Computed properties of CoTc3 (Pm-3m)

This crystal was derived from Tc (Fm-3m) by replacing 25% of the Tc by Co in an ordered pattern.

How was it computed?
The geometry is from PBE (VASP, 500 eV cutoff) under symmetry constraints. Values from the machine-learned potential MACE-MPA-0 follow a separate relaxation.

Computing times, on virtual CPUs of a shared server
Method | k-points | One run
PBE (VASP) | 9×9×9 | 67 s on 1 CPU
MACE-MPA-0 | n/a | under 1 s on 1 CPU
One run is the wall time to compute the 4-atom cell from scratch, at fixed geometry with those k-points, plus any analysis of its bands, orbitals and charges, which differs between methods.

The properties listed below are for a state with no moment on Co. The plasma energy is the unscreened one, from the bands' slopes on the Fermi surface, which was sampled on a fine grid of its own, and not on the k-mesh. It is not the plasmon's energy, which is shifted by transitions between bands. Among metals that have been measured, Drude fits to optical data mostly come within 10% of such values for simple and noble metals. They are up to about 40% lower for transition metals and their compounds, and lower still for strongly correlated ones. The product ρλ of resistivity and mean free path follows from the Fermi surface alone, which was sampled on a fine grid of its own, and not on the k-mesh. It assumes one mean free path λ for all electrons, and gives neither ρ nor λ by itself. The smaller it is, the less resistivity a thin film's or wire's surfaces add. As a guide to real films it is rough: among metals that have been measured, fits to resistivity against thickness match it for some, and are larger for most, at times tenfold.

Where are the atoms?
The crystal is cubic (Pm-3m). Its primitive cell in POSCAR format:
CoTc3
1.0
0 0 -3.7684
0 -3.7684 0
-3.7684 0 0
Co Tc
1 3
Direct
0 0 0
0 0.5 0.5
0.5 0 0.5
0.5 0.5 0

What does the calculation predict?
Formation energy (eV/atom): PBE gives 0.023, MACE-MPA-0 gives 0.032
Volume per atom (Å³): PBE gives 13.38, MACE-MPA-0 gives 13.50
Drude plasma energy (mean over directions), in eV: PBE gives 7.51
Resistivity times mean free path, ρλ (mean over directions), in 10⁻¹⁶ Ω m²: PBE gives 5.32

It has no band gap in PBE, and the states at the Fermi level are mainly Tc d and Co d.

What is known of its stability?
At 0 K, PBE finds no imaginary vibration at the zone centre. In PBE it is unstable against its elements.